Relaxed structures: LuBiO2

Films of LuBiO2 with (11-20) faces were cut to different thicknesses. Each has the bulk's composition, and bare surfaces. Indices refer to the conventional cell of the ordered crystal (R-3m). The in-plane lattice was held at the bulk's, and all atoms relaxed.

LuBiO2 (R-3m), relaxed in vdW-DF-cx (SIESTA):
{"group": "R-3m", "cell": {"a": 3.423, "c": 20.796}, "sites": [["Bi", "3b", 0, 0, 0.5], ["Lu", "3a", 0, 0, 0], ["O", "6c", 0, 0, 0.3844]]}

The (11-20) surface of LuBiO2 (R-3m), 3.4 Å film, relaxed in r2SCAN (VASP):
8
Lattice="7.1836 -0.0039 0 -1.6389 5.7184 0 0 0 14.7063" pbc="T T F"
Bi 3.592 -0.002 6.417
O 5.774 0.832 6.54
O -0.23 4.882 6.54
Lu -0.819 2.859 6.916
Lu 0 0 7.79
O 0.59 2.023 8.167
O 4.955 3.691 8.167
Bi 2.772 2.857 8.289

The (11-20) surface of LuBiO2 (R-3m), 3.4 Å film, relaxed in PBEsol (VASP):
8
Lattice="7.1518 0.0001 0 -1.6284 5.682 0 0 0 14.7063" pbc="T T F"
Bi 3.576 0 6.488
O 5.761 0.83 6.525
O -0.237 4.852 6.525
Lu -0.814 2.841 6.924
Lu 0 0 7.782
O 0.577 2.011 8.181
Bi 2.762 2.841 8.219
O 4.946 3.671 8.181

The (11-20) surface of LuBiO2 (R-3m), 3.4 Å film, relaxed in vdW-DF-cx (SIESTA):
8
Lattice="7.2081 0.0102 0 -1.6333 5.6987 0 0 0 14.7063" pbc="T T F"
Bi 3.604 0.005 6.463
O 5.819 0.847 6.507
O -0.244 4.862 6.507
Lu -0.817 2.849 6.931
Lu 0 0 7.775
O 0.572 2.012 8.2
Bi 2.787 2.854 8.243
O 5.003 3.697 8.2

The (11-20) surface of LuBiO2 (R-3m), 5.1 Å film, relaxed in r2SCAN (VASP):
12
Lattice="7.1836 -0.0039 0 -1.6389 5.7184 0 0 0 16.4126" pbc="T T F"
Bi 3.592 -0.002 6.649
O 5.801 0.81 6.645
Lu -0.819 2.859 6.639
O -0.256 4.905 6.645
Lu 0 0 8.206
O 0.474 2.241 8.206
Bi 2.772 2.857 8.206
O 5.07 3.473 8.206
Bi 3.592 -0.002 9.763
O 5.801 0.81 9.768
Lu -0.819 2.859 9.774
O -0.256 4.905 9.768

The (11-20) surface of LuBiO2 (R-3m), 5.1 Å film, relaxed in PBEsol (VASP):
12
Lattice="7.1518 0.0001 0 -1.6284 5.682 0 0 0 16.4126" pbc="T T F"
O 5.781 0.804 6.645
Lu -0.814 2.841 6.644
O -0.257 4.879 6.645
Bi 3.576 0 6.659
Lu 0 0 8.206
O 0.469 2.23 8.206
Bi 2.762 2.841 8.206
O 5.054 3.452 8.206
Bi 3.576 0 9.753
O 5.781 0.804 9.768
Lu -0.814 2.841 9.768
O -0.257 4.879 9.768

The (11-20) surface of LuBiO2 (R-3m), 5.1 Å film, relaxed in vdW-DF-cx (SIESTA):
12
Lattice="7.2081 0.0102 0 -1.6333 5.6987 0 0 0 16.4126" pbc="T T F"
Bi 3.604 0.005 6.642
O 5.84 0.816 6.629
Lu -0.817 2.849 6.638
O -0.265 4.893 6.629
Lu 0 0 8.206
O 0.474 2.233 8.206
Bi 2.787 2.854 8.206
O 5.101 3.476 8.206
Bi 3.604 0.005 9.771
O 5.84 0.816 9.784
Lu -0.817 2.849 9.774
O -0.265 4.893 9.784

The (11-20) surface of LuBiO2 (R-3m), 6.8 Å film, relaxed in r2SCAN (VASP):
16
Lattice="7.1836 -0.0039 0 -1.6389 5.7184 0 0 0 18.1189" pbc="T T F"
Bi 3.592 -0.002 6.64
O 5.796 0.811 6.631
O -0.252 4.903 6.631
Lu -0.819 2.859 6.741
Lu 0 0 8.05
Bi 2.772 2.857 8.146
O 0.49 2.207 8.233
O 5.054 3.507 8.233
O 5.874 0.648 9.886
O -0.329 5.067 9.886
Bi 3.592 -0.002 9.973
Lu -0.819 2.859 10.069
Lu 0 0 11.378
O 0.568 2.044 11.488
Bi 2.772 2.857 11.479
O 4.977 3.67 11.488

The (11-20) surface of LuBiO2 (R-3m), 6.8 Å film, relaxed in PBEsol (VASP):
16
Lattice="7.1518 0.0001 0 -1.6284 5.682 0 0 0 18.1189" pbc="T T F"
O 5.773 0.806 6.631
O -0.25 4.876 6.631
Bi 3.576 0 6.699
Lu -0.814 2.841 6.755
Lu 0 0 8.048
O 0.485 2.193 8.239
Bi 2.762 2.841 8.155
O 5.038 3.489 8.239
O 5.853 0.648 9.88
O -0.329 5.034 9.88
Bi 3.576 0 9.964
Lu -0.814 2.841 10.07
Lu 0 0 11.363
Bi 2.762 2.841 11.42
O 0.565 2.035 11.488
O 4.959 3.647 11.488

The (11-20) surface of LuBiO2 (R-3m), 6.8 Å film, relaxed in vdW-DF-cx (SIESTA):
16
Lattice="7.2081 0.0102 0 -1.6333 5.6987 0 0 0 18.1189" pbc="T T F"
O 5.834 0.819 6.612
O -0.259 4.89 6.612
Bi 3.604 0.005 6.664
Lu -0.817 2.849 6.752
Lu 0 0 8.042
Bi 2.787 2.854 8.147
O 0.489 2.198 8.242
O 5.086 3.511 8.242
O 5.903 0.661 9.877
O -0.328 5.048 9.877
Bi 3.604 0.005 9.972
Lu -0.817 2.849 10.077
Lu 0 0 11.367
O 0.558 2.041 11.507
Bi 2.787 2.854 11.455
O 5.017 3.668 11.507
